Relaxed structures: ZnO

A uniaxial stress strained ZnO along [0001]. Positive strain is tensile. The atoms and the rest of the lattice relaxed, so that the only stress is the imposed one.

ZnO (P63mc), relaxed in vdW-DF-cx (VASP):
{"group": "P6_3mc", "cell": {"a": 3.244, "c": 5.244}, "sites": [["O", "2b", "1/3", "2/3", 0.3794], ["Zn", "2b", "1/3", "2/3", 0.0009]]}

ZnO (P63mc), +0.75% uniaxial strain along [0001], relaxed in PBEsol (Quantum ESPRESSO):
{"group": "P6_3mc", "cell": {"a": 3.223, "c": 5.255}, "sites": [["O", "2b", "1/3", "2/3", 0.3783], ["Zn", "2b", "1/3", "2/3", 0.002]]}

ZnO (P63mc), +0.75% uniaxial strain along [0001], relaxed in vdW-DF-cx (VASP):
{"group": "P6_3mc", "cell": {"a": 3.235, "c": 5.283}, "sites": [["O", "2b", "1/3", "2/3", 0.3781], ["Zn", "2b", "1/3", "2/3", 0.0022]]}

ZnO (P63mc), +0.75% uniaxial strain along [0001], relaxed in WC (SIESTA):
{"group": "P6_3mc", "cell": {"a": 3.239, "c": 5.253}, "sites": [["O", "2b", "1/3", "2/3", 0.379], ["Zn", "2b", "1/3", "2/3", 0.0013]]}

ZnO (P63mc), +1.5% uniaxial strain along [0001], relaxed in PBEsol (Quantum ESPRESSO):
{"group": "P6_3mc", "cell": {"a": 3.215, "c": 5.294}, "sites": [["O", "2b", "1/3", "2/3", 0.3771], ["Zn", "2b", "1/3", "2/3", 0.0032]]}

ZnO (P63mc), +1.5% uniaxial strain along [0001], relaxed in vdW-DF-cx (VASP):
{"group": "P6_3mc", "cell": {"a": 3.227, "c": 5.322}, "sites": [["O", "2b", "1/3", "2/3", 0.3769], ["Zn", "2b", "1/3", "2/3", 0.0034]]}

ZnO (P63mc), +1.5% uniaxial strain along [0001], relaxed in WC (SIESTA):
{"group": "P6_3mc", "cell": {"a": 3.231, "c": 5.292}, "sites": [["O", "2b", "1/3", "2/3", 0.3778], ["Zn", "2b", "1/3", "2/3", 0.0025]]}

ZnO (P63mc), +2.25% uniaxial strain along [0001], relaxed in PBEsol (Quantum ESPRESSO):
{"group": "P6_3mc", "cell": {"a": 3.207, "c": 5.333}, "sites": [["O", "2b", "1/3", "2/3", 0.3759], ["Zn", "2b", "1/3", "2/3", 0.0044]]}

ZnO (P63mc), +2.25% uniaxial strain along [0001], relaxed in vdW-DF-cx (VASP):
{"group": "P6_3mc", "cell": {"a": 3.219, "c": 5.362}, "sites": [["O", "2b", "1/3", "2/3", 0.3757], ["Zn", "2b", "1/3", "2/3", 0.0046]]}

ZnO (P63mc), +2.25% uniaxial strain along [0001], relaxed in WC (SIESTA):
{"group": "P6_3mc", "cell": {"a": 3.222, "c": 5.331}, "sites": [["O", "2b", "1/3", "2/3", 0.3766], ["Zn", "2b", "1/3", "2/3", 0.0037]]}

ZnO (P63mc), +2.25% uniaxial strain along [0001], other dimensions held, relaxed in PBEsol (Quantum ESPRESSO):
{"group": "P6_3mc", "cell": {"a": 3.231, "c": 5.333}, "sites": [["O", "2b", "1/3", "2/3", 0.377], ["Zn", "2b", "1/3", "2/3", 0.0034]]}

ZnO (P63mc), +2.25% uniaxial strain along [0001], other dimensions held, relaxed in vdW-DF-cx (VASP):
{"group": "P6_3mc", "cell": {"a": 3.244, "c": 5.362}, "sites": [["O", "2b", "1/3", "2/3", 0.3767], ["Zn", "2b", "1/3", "2/3", 0.0036]]}

ZnO (P63mc), +2.25% uniaxial strain along [0001], other dimensions held, relaxed in WC (SIESTA):
{"group": "P6_3mc", "cell": {"a": 3.245, "c": 5.331}, "sites": [["O", "2b", "1/3", "2/3", 0.3776], ["Zn", "2b", "1/3", "2/3", 0.0027]]}
